Relaxed structures: Y6AsSb5

Films of Y6AsSb5 with (010) faces were cut to different thicknesses. Each has the bulk's composition, and bare surfaces. Indices refer to the conventional cell of the ordered crystal (C2/m). On the cubic axes of the simpler crystal in which As and Sb aren't told apart, (010) is of the type {110}. The in-plane lattice was held at the bulk's, and all atoms relaxed.

The (010) surface of Y6AsSb5 (C2/m), 6.4 Å film, relaxed in r2SCAN:
12
Lattice="7.5283 0.0029 0 -2.5128 7.1003 0 0 0 17.3964" pbc="T T F"
Sb 0 0 6.372
Sb 2.508 3.552 6.372
Y 4.965 1.702 6.755
Y 0.051 5.402 6.755
As 3.764 0.001 8.698
Y 1.301 1.742 8.698
Sb -1.256 3.55 8.698
Y 3.715 5.361 8.698
Y 4.965 1.702 10.641
Y 0.051 5.402 10.641
Sb 0 0 11.024
Sb 2.508 3.552 11.024

The (010) surface of Y6AsSb5 (C2/m), 6.4 Å film, relaxed in PBEsol:
12
Lattice="7.4198 0.0023 0 -2.4772 6.9969 0 0 0 17.3964" pbc="T T F"
Sb 0 0 6.386
Sb 2.471 3.5 6.386
Y 4.889 1.671 6.772
Y 0.054 5.328 6.772
As 3.71 0.001 8.698
Y 1.284 1.715 8.698
Sb -1.239 3.498 8.698
Y 3.658 5.284 8.698
Y 4.889 1.671 10.625
Y 0.054 5.328 10.625
Sb 0 0 11.01
Sb 2.471 3.5 11.01

The (010) surface of Y6AsSb5 (C2/m), 12.8 Å film, relaxed in r2SCAN:
24
Lattice="7.5283 0.0029 0 -2.5128 7.1003 0 0 0 23.8206" pbc="T T F"
Sb 0 0 6.302
Sb 2.508 3.552 6.316
Y 4.965 1.707 6.785
Y 0.05 5.396 6.785
Y 1.301 1.727 8.54
Y 3.714 5.376 8.54
As 3.764 0.001 8.682
Sb -1.256 3.55 8.684
Sb 0 0 10.821
Sb 2.508 3.552 10.775
Y 4.992 1.727 10.852
Y 0.024 5.376 10.852
Sb 3.764 0.001 13.046
Y 1.28 1.826 12.969
Sb -1.256 3.55 12.999
Y 3.735 5.277 12.969
Sb 0 0 15.137
As 2.508 3.552 15.138
Y 4.97 1.826 15.28
Y 0.045 5.277 15.28
Y 1.306 1.846 17.035
Y 3.709 5.257 17.035
Sb 3.764 0.001 17.504
Sb -1.256 3.55 17.518

The (010) surface of Y6AsSb5 (C2/m), 12.8 Å film, relaxed in PBEsol:
24
Lattice="7.4198 0.0023 0 -2.4772 6.9969 0 0 0 23.8206" pbc="T T F"
Sb 0 0 6.339
Sb 2.471 3.5 6.357
Y 4.889 1.675 6.858
Y 0.053 5.324 6.858
Y 1.282 1.697 8.615
Y 3.66 5.303 8.615
Sb -1.239 3.498 8.742
As 3.71 0.001 8.754
Sb 0 0 10.835
Sb 2.471 3.5 10.777
Y 4.914 1.697 10.861
Y 0.028 5.302 10.861
Sb 3.71 0.001 13.043
Y 1.267 1.803 12.959
Sb -1.239 3.498 12.986
Y 3.676 5.196 12.959
Sb 0 0 15.079
As 2.471 3.5 15.066
Y 4.899 1.804 15.206
Y 0.044 5.195 15.206
Y 1.292 1.826 16.962
Y 3.651 5.173 16.962
Sb 3.71 0.001 17.463
Sb -1.239 3.498 17.481

The (010) surface of Y6AsSb5 (C2/m), 19.3 Å film, relaxed in r2SCAN:
36
Lattice="7.5283 0.0029 0 -2.5128 7.1003 0 0 0 30.2447" pbc="T T F"
Sb 0 0 6.247
Sb 2.508 3.552 6.259
Y 4.965 1.707 6.726
Y 0.05 5.397 6.726
Y 1.301 1.727 8.525
Y 3.714 5.376 8.525
As 3.764 0.001 8.628
Sb -1.256 3.55 8.627
Sb 2.508 3.552 10.745
Sb 0 0 10.784
Y 4.99 1.724 10.78
Y 0.025 5.379 10.78
Sb -1.256 3.55 12.913
Sb 3.764 0.001 12.971
Y 1.285 1.829 13.012
Y 3.73 5.274 13.012
Sb 0 0 15.122
Y 4.962 1.849 15.122
As 2.508 3.552 15.122
Y 0.053 5.255 15.122
Y 1.285 1.829 17.233
Y 3.73 5.274 17.233
Sb 3.764 0.001 17.274
Sb -1.256 3.55 17.332
Sb 0 0 19.46
Y 4.99 1.724 19.464
Sb 2.508 3.552 19.5
Y 0.025 5.379 19.464
As 3.764 0.001 21.617
Sb -1.256 3.55 21.617
Y 1.301 1.727 21.72
Y 3.714 5.376 21.72
Y 4.965 1.707 23.519
Y 0.05 5.397 23.519
Sb 0 0 23.998
Sb 2.508 3.552 23.986

The (010) surface of Y6AsSb5 (C2/m), 19.3 Å film, relaxed in PBEsol:
36
Lattice="7.4198 0.0023 0 -2.4772 6.9969 0 0 0 30.2447" pbc="T T F"
Sb 0 0 6.344
Sb 2.471 3.5 6.361
Y 4.889 1.674 6.842
Y 0.054 5.325 6.842
Y 1.282 1.697 8.638
Y 3.661 5.302 8.638
As 3.71 0.001 8.743
Sb -1.239 3.498 8.73
Y 4.913 1.695 10.843
Sb 2.471 3.5 10.805
Y 0.029 5.304 10.843
Sb 0 0 10.855
Sb -1.239 3.498 12.937
Sb 3.71 0.001 13.01
Y 1.271 1.806 13.049
Y 3.672 5.194 13.049
Sb 0 0 15.122
Y 4.894 1.826 15.122
As 2.471 3.5 15.122
Y 0.048 5.173 15.122
Sb 3.71 0.001 17.234
Y 1.271 1.806 17.196
Y 3.672 5.194 17.196
Sb -1.239 3.498 17.308
Sb 0 0 19.39
Y 4.913 1.695 19.402
Sb 2.471 3.5 19.44
Y 0.029 5.304 19.402
As 3.71 0.001 21.502
Sb -1.239 3.498 21.515
Y 1.282 1.697 21.606
Y 3.661 5.302 21.606
Y 4.889 1.674 23.402
Y 0.054 5.325 23.402
Sb 0 0 23.9
Sb 2.471 3.5 23.884
